Relaxed structures: Cd3ZnS4

In Cd3ZnS4, every S atom was replaced by Se or Te. Each began in the structure of Cd3ZnS4, and the atoms and the lattice relaxed within its symmetry.

Cd3ZnS4 (P3m1), relaxed in r2SCAN (our DFT code):
{"group": "P3m1", "cell": {"a": 4.061, "c": 13.387}, "sites": [["Cd", "1a", 0, 0, 0.7517], ["Cd", "1c", "2/3", "1/3", 0.0107], ["Cd", "1c", "2/3", "1/3", 0.493], ["S", "1a", 0, 0, 0.4244], ["S", "1a", 0, 0, 0.941], ["S", "1c", "2/3", "1/3", 0.2006], ["S", "1c", "2/3", "1/3", 0.6823], ["Zn", "1a", 0, 0, 0.2503]]}

Cd3ZnS4 (P3m1), relaxed in HISS (our DFT code):
{"group": "P3m1", "cell": {"a": 4.052, "c": 13.318}, "sites": [["Cd", "1a", 0, 0, 0.7514], ["Cd", "1c", "2/3", "1/3", 0.0098], ["Cd", "1c", "2/3", "1/3", 0.4932], ["S", "1a", 0, 0, 0.4255], ["S", "1a", 0, 0, 0.941], ["S", "1c", "2/3", "1/3", 0.2], ["S", "1c", "2/3", "1/3", 0.6829], ["Zn", "1a", 0, 0, 0.2504]]}

Cd3ZnS4 (P3m1), relaxed in LDA (CP2K):
{"group": "P3m1", "cell": {"a": 3.999, "c": 13.237}, "sites": [["Cd", "1a", 0, 0, 0.7522], ["Cd", "1c", "2/3", "1/3", 0.0115], ["Cd", "1c", "2/3", "1/3", 0.4932], ["S", "1a", 0, 0, 0.4233], ["S", "1a", 0, 0, 0.941], ["S", "1c", "2/3", "1/3", 0.2012], ["S", "1c", "2/3", "1/3", 0.682], ["Zn", "1a", 0, 0, 0.2495]]}

Cd3ZnSe4 (P3m1), relaxed in r2SCAN (our DFT code):
{"group": "P3m1", "cell": {"a": 4.244, "c": 13.999}, "sites": [["Cd", "1a", 0, 0, 0.7517], ["Cd", "1c", "2/3", "1/3", 0.01], ["Cd", "1c", "2/3", "1/3", 0.4938], ["Se", "1a", 0, 0, 0.4254], ["Se", "1a", 0, 0, 0.9407], ["Se", "1c", "2/3", "1/3", 0.1997], ["Se", "1c", "2/3", "1/3", 0.6828], ["Zn", "1a", 0, 0, 0.25]]}

Cd3ZnSe4 (P3m1), relaxed in HISS (our DFT code):
{"group": "P3m1", "cell": {"a": 4.233, "c": 13.934}, "sites": [["Cd", "1a", 0, 0, 0.7514], ["Cd", "1c", "2/3", "1/3", 0.0092], ["Cd", "1c", "2/3", "1/3", 0.4939], ["Se", "1a", 0, 0, 0.4263], ["Se", "1a", 0, 0, 0.9407], ["Se", "1c", "2/3", "1/3", 0.199], ["Se", "1c", "2/3", "1/3", 0.6833], ["Zn", "1a", 0, 0, 0.2501]]}

Cd3ZnSe4 (P3m1), relaxed in LDA (CP2K):
{"group": "P3m1", "cell": {"a": 4.175, "c": 13.807}, "sites": [["Cd", "1a", 0, 0, 0.752], ["Cd", "1c", "2/3", "1/3", 0.0104], ["Cd", "1c", "2/3", "1/3", 0.4941], ["Se", "1a", 0, 0, 0.4249], ["Se", "1a", 0, 0, 0.9407], ["Se", "1c", "2/3", "1/3", 0.1998], ["Se", "1c", "2/3", "1/3", 0.6828], ["Zn", "1a", 0, 0, 0.2492]]}

Cd3ZnTe4 (P3m1), relaxed in r2SCAN (our DFT code):
{"group": "P3m1", "cell": {"a": 4.545, "c": 15.013}, "sites": [["Cd", "1a", 0, 0, 0.7517], ["Cd", "1c", "2/3", "1/3", 0.0087], ["Cd", "1c", "2/3", "1/3", 0.4951], ["Te", "1a", 0, 0, 0.427], ["Te", "1a", 0, 0, 0.9402], ["Te", "1c", "2/3", "1/3", 0.1977], ["Te", "1c", "2/3", "1/3", 0.6836], ["Zn", "1a", 0, 0, 0.2499]]}

Cd3ZnTe4 (P3m1), relaxed in HISS (our DFT code):
{"group": "P3m1", "cell": {"a": 4.53, "c": 14.945}, "sites": [["Cd", "1a", 0, 0, 0.7515], ["Cd", "1c", "2/3", "1/3", 0.0081], ["Cd", "1c", "2/3", "1/3", 0.4953], ["Te", "1a", 0, 0, 0.4277], ["Te", "1a", 0, 0, 0.9402], ["Te", "1c", "2/3", "1/3", 0.1972], ["Te", "1c", "2/3", "1/3", 0.684], ["Zn", "1a", 0, 0, 0.25]]}

Cd3ZnTe4 (P3m1), relaxed in LDA (CP2K):
{"group": "P3m1", "cell": {"a": 4.471, "c": 14.776}, "sites": [["Cd", "1a", 0, 0, 0.7519], ["Cd", "1c", "2/3", "1/3", 0.009], ["Cd", "1c", "2/3", "1/3", 0.4953], ["Te", "1a", 0, 0, 0.4266], ["Te", "1a", 0, 0, 0.9403], ["Te", "1c", "2/3", "1/3", 0.198], ["Te", "1c", "2/3", "1/3", 0.6837], ["Zn", "1a", 0, 0, 0.2492]]}

Cd3ZnSe4 (P3m1), held on the lattice of Cd3ZnS4, relaxed in r2SCAN (our DFT code):
{"group": "P3m1", "cell": {"a": 4.061, "c": 13.388}, "sites": [["Cd", "1a", 0, 0, 0.7527], ["Cd", "1c", "2/3", "1/3", 0.0121], ["Cd", "1c", "2/3", "1/3", 0.494], ["Se", "1a", 0, 0, 0.4235], ["Se", "1a", 0, 0, 0.9411], ["Se", "1c", "2/3", "1/3", 0.2014], ["Se", "1c", "2/3", "1/3", 0.6823], ["Zn", "1a", 0, 0, 0.247]]}

Cd3ZnSe4 (P3m1), held on the lattice of Cd3ZnS4, relaxed in PBEsol (our DFT code):
{"group": "P3m1", "cell": {"a": 4.026, "c": 13.271}, "sites": [["Cd", "1a", 0, 0, 0.7528], ["Cd", "1c", "2/3", "1/3", 0.0122], ["Cd", "1c", "2/3", "1/3", 0.4941], ["Se", "1a", 0, 0, 0.4234], ["Se", "1a", 0, 0, 0.9411], ["Se", "1c", "2/3", "1/3", 0.2016], ["Se", "1c", "2/3", "1/3", 0.6824], ["Zn", "1a", 0, 0, 0.2463]]}

Cd3ZnSe4 (P3m1), held on the lattice of Cd3ZnS4, relaxed in HISS (our DFT code):
{"group": "P3m1", "cell": {"a": 4.052, "c": 13.317}, "sites": [["Cd", "1a", 0, 0, 0.7523], ["Cd", "1c", "2/3", "1/3", 0.0112], ["Cd", "1c", "2/3", "1/3", 0.494], ["Se", "1a", 0, 0, 0.4246], ["Se", "1a", 0, 0, 0.9411], ["Se", "1c", "2/3", "1/3", 0.2008], ["Se", "1c", "2/3", "1/3", 0.6828], ["Zn", "1a", 0, 0, 0.2472]]}

Cd3ZnSe4 (P3m1), held on the lattice of Cd3ZnS4, relaxed in LDA (CP2K):
{"group": "P3m1", "cell": {"a": 3.999, "c": 13.238}, "sites": [["Cd", "1a", 0, 0, 0.7531], ["Cd", "1c", "2/3", "1/3", 0.0126], ["Cd", "1c", "2/3", "1/3", 0.4943], ["Se", "1a", 0, 0, 0.4229], ["Se", "1a", 0, 0, 0.9409], ["Se", "1c", "2/3", "1/3", 0.2016], ["Se", "1c", "2/3", "1/3", 0.6821], ["Zn", "1a", 0, 0, 0.2464]]}
